Computed properties of Cs2K2ZnBiP (R3m)

This crystal was derived from Cs2K2ZnSb2 (R-3m) by replacing Sb by P, then replacing 50% of the P by Bi in an ordered pattern.

Our DFT code relaxed the cell in HSE06, with our DFT code's soft PAW datasets, plane waves to 420 eV, Gaussian smearing of 0.02 eV. A copy was also relaxed with r2SCAN (our DFT code) and the machine-learned potential SevenNet-0.

Computing times, on virtual CPUs of a shared AMD EPYC server
Method | k-points | One run
HSE06 (our DFT code) | 5×5×5 | 85 s on 4 CPUs
r2SCAN (our DFT code) | 5×5×5 | 75 s on 1 CPU
rSCAN (VASP) | 5×5×5 | not given
rMGGAC (VASP) | 5×5×5 | not given
DSH (VASP) | 3×3×3 | not given
SevenNet-0 | n/a | under 1 s on 1 CPU
One run is the wall time to compute the 7-atom cell from scratch, at fixed geometry with those k-points, plus any analysis of its bands, orbitals and charges, which differs between methods. One run of DSH (VASP) leaves out the run for its permittivity.

Spin-orbit coupling is left out of the properties listed below, though the crystal holds Bi. The formation energy's elemental references include orthorhombic P.

The crystal is trigonal (R3m). Its primitive cell in POSCAR format:
Cs2K2ZnBiP
1.0
0 0 6.2727
-2.021 5.0424 3.1364
-7.8688 -5.1047 -3.1364
K Zn Bi P Cs
2 1 1 1 2
Direct
0.2137 0.2137 0.641
0.7979 0.7979 0.3937
0.9948 0.9948 0.9844
0.0884 0.0884 0.2653
0.9148 0.9148 0.7444
0.3755 0.3755 0.1266
0.6149 0.6149 0.8446

Band gap (eV): HSE06 gives 1.09, r2SCAN gives 1.00
Formation energy (eV/atom): HSE06 gives −0.405, r2SCAN gives −0.486, SevenNet-0 gives −0.366
Volume per atom (Å³): HSE06 gives 44.80, r2SCAN gives 44.08, SevenNet-0 gives 46.81
Bulk modulus (GPa): SevenNet-0 gives 11
Harmonic-mean electron mass (m_e): r2SCAN gives 0.261
Harmonic-mean hole mass (m_e): r2SCAN gives 1.49

In HSE06 the gap is indirect. LDA in the program ABINIT disagrees on the band gap, giving 0.39 eV. The hybrid DSH in the program VASP disagrees on the band gap, giving 1.63 eV.

At 0 K, HSE06 finds no imaginary vibration at the zone centre. Its HSE06 energy of mixing from Cs2K2ZnP2 and Cs2K2ZnBi2 in the R-3m structure is +12 meV/atom.